Relaxed structures: IrRh3

Films of IrRh3 with (110) faces were cut to different thicknesses. Each has the bulk's composition, and bare surfaces. Indices refer to the conventional cell of the ordered crystal (Pmmm). On the cubic axes of the simpler crystal in which Rh and Ir aren't told apart, (110) is of the type {111}. The in-plane lattice was held at the bulk's, and all atoms relaxed.

IrRh3 (Pmmm), relaxed in r2SCAN (our DFT code):
{"group": "Pmmm", "cell": {"a": 2.693, "b": 3.812, "c": 5.388}, "sites": [["Ir", "1c", 0, 0, 0.5], ["Rh", "1a", 0, 0, 0], ["Rh", "2t", 0.5, 0.5, 0.2517]]}

IrRh3 (Pmmm), relaxed in PBEsol (our DFT code):
{"group": "Pmmm", "cell": {"a": 2.681, "b": 3.793, "c": 5.361}, "sites": [["Ir", "1c", 0, 0, 0.5], ["Rh", "1a", 0, 0, 0], ["Rh", "2t", 0.5, 0.5, 0.2514]]}

IrRh3 (Pmmm), relaxed in r2SCAN+SOC (our DFT code):
{"group": "Pmmm", "cell": {"a": 2.694, "b": 3.815, "c": 5.39}, "sites": [["Ir", "1c", 0, 0, 0.5], ["Rh", "1a", 0, 0, 0], ["Rh", "2t", 0.5, 0.5, 0.2514]]}

IrRh3 (Pmmm), relaxed in LDA (SIESTA):
{"group": "Pmmm", "cell": {"a": 2.666, "b": 3.765, "c": 5.33}, "sites": [["Ir", "1c", 0, 0, 0.5], ["Rh", "1a", 0, 0, 0], ["Rh", "2t", 0.5, 0.5, 0.2512]]}

The (110) surface of IrRh3 (Pmmm), 4.4 Å film, relaxed in r2SCAN (our DFT code):
8
Lattice="5.388 0 0 0 4.6674 0 0 0 15.1894" pbc="T T F"
Rh 1.354 0.78 6.506
Rh 4.034 0.78 6.506
Rh 0 3.119 6.527
Ir 2.694 3.119 6.587
Ir 2.694 1.551 8.602
Rh 0 1.551 8.663
Rh 1.354 3.89 8.683
Rh 4.034 3.89 8.683

The (110) surface of IrRh3 (Pmmm), 4.4 Å film, relaxed in PBEsol (our DFT code):
8
Lattice="5.3614 0 0 0 4.645 0 0 0 15.1894" pbc="T T F"
Rh 1.346 0.775 6.515
Rh 4.015 0.775 6.515
Rh 0 3.101 6.532
Ir 2.681 3.104 6.582
Ir 2.681 1.543 8.607
Rh 0 1.547 8.657
Rh 1.346 3.873 8.674
Rh 4.015 3.873 8.674

The (110) surface of IrRh3 (Pmmm), 4.4 Å film, relaxed in r2SCAN+SOC (our DFT code):
8
Lattice="5.3898 0 0 0 4.6702 0 0 0 15.1894" pbc="T T F"
Rh 1.353 0.78 6.51
Rh 4.036 0.78 6.51
Rh 0 3.117 6.526
Ir 2.695 3.12 6.581
Ir 2.695 1.553 8.608
Rh 0 1.555 8.663
Rh 1.353 3.893 8.68
Rh 4.036 3.893 8.68

The (110) surface of IrRh3 (Pmmm), 4.4 Å film, relaxed in LDA (SIESTA):
8
Lattice="5.3306 0 0 0 4.6133 0 0 0 15.1894" pbc="T T F"
Rh 1.338 0.771 6.523
Rh 3.992 0.771 6.523
Rh 0 3.078 6.539
Ir 2.665 3.088 6.589
Ir 2.665 1.528 8.6
Rh 0 1.538 8.651
Rh 1.338 3.845 8.667
Rh 3.992 3.845 8.667

The (110) surface of IrRh3 (Pmmm), 6.6 Å film, relaxed in r2SCAN (our DFT code):
12
Lattice="5.388 0 0 0 4.6674 0 0 0 17.3787" pbc="T T F"
Rh 1.37 0.787 6.547
Rh 4.018 0.787 6.547
Rh 0 3.132 6.53
Ir 2.694 3.096 6.579
Rh 0 1.557 8.689
Ir 2.694 1.557 8.689
Rh 1.338 3.891 8.689
Rh 4.05 3.891 8.689
Ir 2.694 0.019 10.8
Rh 1.37 2.328 10.832
Rh 4.018 2.328 10.832
Rh 0 4.65 10.849

The (110) surface of IrRh3 (Pmmm), 6.6 Å film, relaxed in PBEsol (our DFT code):
12
Lattice="5.3614 0 0 0 4.645 0 0 0 17.3787" pbc="T T F"
Rh 0 3.114 6.541
Rh 1.359 0.783 6.554
Rh 4.002 0.783 6.554
Ir 2.681 3.085 6.583
Rh 0 1.55 8.689
Ir 2.681 1.55 8.689
Rh 1.333 3.872 8.689
Rh 4.028 3.872 8.689
Ir 2.681 0.015 10.796
Rh 1.359 2.317 10.825
Rh 4.002 2.317 10.825
Rh 0 4.631 10.837

The (110) surface of IrRh3 (Pmmm), 6.6 Å film, relaxed in r2SCAN+SOC (our DFT code):
12
Lattice="5.3898 0 0 0 4.6702 0 0 0 17.3787" pbc="T T F"
Rh 1.367 0.786 6.544
Rh 4.023 0.786 6.544
Rh 0 3.128 6.529
Ir 2.695 3.101 6.573
Rh 0 1.558 8.689
Ir 2.695 1.558 8.689
Rh 1.342 3.894 8.689
Rh 4.048 3.894 8.689
Ir 2.695 0.016 10.806
Rh 1.367 2.331 10.835
Rh 4.023 2.331 10.835
Rh 0 4.659 10.85

The (110) surface of IrRh3 (Pmmm), 6.6 Å film, relaxed in LDA (SIESTA):
12
Lattice="5.3306 0 0 0 4.6133 0 0 0 17.3787" pbc="T T F"
Rh 1.349 0.782 6.566
Rh 3.981 0.782 6.566
Rh 0 3.094 6.552
Ir 2.665 3.072 6.598
Rh 0 1.539 8.689
Ir 2.665 1.539 8.689
Rh 1.325 3.846 8.689
Rh 4.006 3.846 8.689
Ir 2.665 0.007 10.781
Rh 1.349 2.297 10.813
Rh 3.981 2.297 10.813
Rh 0 4.598 10.827

The (110) surface of IrRh3 (Pmmm), 8.8 Å film, relaxed in r2SCAN (our DFT code):
16
Lattice="5.388 0 0 0 4.6674 0 0 0 19.5681" pbc="T T F"
Rh 1.359 0.776 6.533
Rh 4.029 0.776 6.533
Rh 0 3.111 6.508
Ir 2.694 3.11 6.569
Ir 2.694 1.549 8.694
Rh 0 1.562 8.704
Rh 1.351 3.891 8.709
Rh 4.037 3.891 8.709
Ir 2.694 0.011 10.874
Rh 1.351 2.336 10.859
Rh 4.037 2.336 10.859
Rh 0 4.665 10.864
Rh 1.359 0.784 13.035
Rh 4.029 0.784 13.035
Ir 2.694 3.118 12.999
Rh 0 3.117 13.06

The (110) surface of IrRh3 (Pmmm), 8.8 Å film, relaxed in PBEsol (our DFT code):
16
Lattice="5.3614 0 0 0 4.645 0 0 0 19.5681" pbc="T T F"
Rh 1.351 0.774 6.547
Rh 4.01 0.774 6.547
Rh 0 3.096 6.528
Ir 2.681 3.098 6.577
Ir 2.681 1.545 8.698
Rh 0 1.553 8.704
Rh 1.343 3.873 8.711
Rh 4.018 3.873 8.711
Rh 0 0 10.864
Ir 2.681 0.007 10.87
Rh 1.343 2.325 10.857
Rh 4.018 2.325 10.857
Rh 1.351 0.779 13.021
Rh 4.01 0.779 13.021
Rh 0 3.101 13.04
Ir 2.681 3.1 12.991

The (110) surface of IrRh3 (Pmmm), 8.8 Å film, relaxed in r2SCAN+SOC (our DFT code):
16
Lattice="5.3898 0 0 0 4.6702 0 0 0 19.5681" pbc="T T F"
Rh 1.358 0.777 6.531
Rh 4.032 0.777 6.531
Rh 0 3.111 6.509
Ir 2.695 3.112 6.562
Rh 0 1.56 8.703
Ir 2.695 1.551 8.691
Rh 1.351 3.893 8.708
Rh 4.039 3.893 8.708
Rh 0 0.001 10.866
Ir 2.695 0.01 10.877
Rh 1.351 2.338 10.86
Rh 4.039 2.338 10.86
Rh 1.358 0.784 13.037
Rh 4.032 0.784 13.037
Ir 2.695 3.119 13.006
Rh 0 3.12 13.059

The (110) surface of IrRh3 (Pmmm), 8.8 Å film, relaxed in LDA (SIESTA):
16
Lattice="5.3306 0 0 0 4.6133 0 0 0 19.5681" pbc="T T F"
Rh 0 3.079 6.548
Rh 1.343 0.775 6.566
Rh 3.988 0.775 6.566
Ir 2.665 3.085 6.599
Rh 0 1.543 8.709
Ir 2.665 1.536 8.706
Rh 1.334 3.848 8.717
Rh 3.996 3.848 8.717
Ir 2.665 0.006 10.863
Rh 1.334 2.307 10.851
Rh 3.996 2.307 10.851
Rh 0 4.612 10.859
Rh 1.343 0.767 13.002
Rh 3.988 0.767 13.002
Rh 0 3.076 13.02
Ir 2.665 3.07 12.969

The (110) surface of IrRh3 (Pmmm), 10.9 Å film, relaxed in r2SCAN (our DFT code):
20
Lattice="5.388 0 0 0 4.6674 0 0 0 21.7575" pbc="T T F"
Rh 1.363 0.777 6.52
Rh 4.025 0.777 6.52
Rh 0 3.12 6.504
Ir 2.694 3.11 6.561
Rh 0 1.554 8.681
Ir 2.694 1.553 8.667
Rh 1.347 3.891 8.692
Rh 4.041 3.891 8.692
Rh 0 0.003 10.879
Ir 2.694 0.003 10.879
Rh 1.361 2.336 10.879
Rh 4.027 2.336 10.879
Rh 1.347 0.782 13.065
Rh 4.041 0.782 13.065
Rh 0 3.119 13.076
Ir 2.694 3.12 13.091
Ir 2.694 1.562 15.197
Rh 1.363 3.895 15.238
Rh 4.025 3.895 15.238
Rh 0 1.553 15.254

The (110) surface of IrRh3 (Pmmm), 10.9 Å film, relaxed in PBEsol (our DFT code):
20
Lattice="5.3614 0 0 0 4.645 0 0 0 21.7575" pbc="T T F"
Rh 1.352 0.775 6.539
Rh 4.009 0.775 6.539
Rh 0 3.104 6.527
Ir 2.681 3.099 6.575
Rh 0 1.548 8.691
Ir 2.681 1.547 8.681
Rh 1.34 3.873 8.701
Rh 4.021 3.873 8.701
Rh 0 0.003 10.879
Ir 2.681 0.003 10.879
Rh 1.352 2.325 10.879
Rh 4.009 2.325 10.879
Rh 1.34 0.777 13.056
Rh 4.021 0.777 13.056
Rh 0 3.102 13.066
Ir 2.681 3.103 13.077
Rh 0 1.546 15.23
Ir 2.681 1.551 15.183
Rh 1.352 3.875 15.219
Rh 4.009 3.875 15.219

The (110) surface of IrRh3 (Pmmm), 10.9 Å film, relaxed in r2SCAN+SOC (our DFT code):
20
Lattice="5.3898 0 0 0 4.6702 0 0 0 21.7575" pbc="T T F"
Rh 1.361 0.778 6.518
Rh 4.029 0.778 6.518
Rh 0 3.12 6.504
Ir 2.695 3.113 6.555
Rh 0 1.553 8.68
Ir 2.695 1.553 8.669
Rh 1.347 3.892 8.691
Rh 4.043 3.892 8.691
Rh 0 0.003 10.879
Ir 2.695 0.003 10.879
Rh 1.359 2.338 10.879
Rh 4.031 2.338 10.879
Rh 1.347 0.784 13.066
Rh 4.043 0.784 13.066
Rh 0 3.122 13.077
Ir 2.695 3.123 13.089
Ir 2.695 1.562 15.202
Rh 1.361 3.897 15.239
Rh 4.029 3.897 15.239
Rh 0 1.555 15.254

The (110) surface of IrRh3 (Pmmm), 10.9 Å film, relaxed in LDA (SIESTA):
20
Lattice="5.3306 0 0 0 4.6133 0 0 0 21.7575" pbc="T T F"
Rh 1.344 0.778 6.566
Rh 3.987 0.778 6.566
Rh 0 3.089 6.554
Ir 2.665 3.089 6.604
Rh 0 1.541 8.705
Ir 2.665 1.539 8.697
Rh 1.332 3.85 8.715
Rh 3.999 3.85 8.715
Rh 0 0.002 10.879
Ir 2.665 0.002 10.879
Rh 1.343 2.309 10.879
Rh 3.987 2.309 10.879
Rh 1.332 0.768 13.043
Rh 3.999 0.768 13.043
Rh 0 3.077 13.053
Ir 2.665 3.079 13.061
Rh 0 1.53 15.204
Ir 2.665 1.529 15.153
Rh 1.344 3.84 15.192
Rh 3.987 3.84 15.192
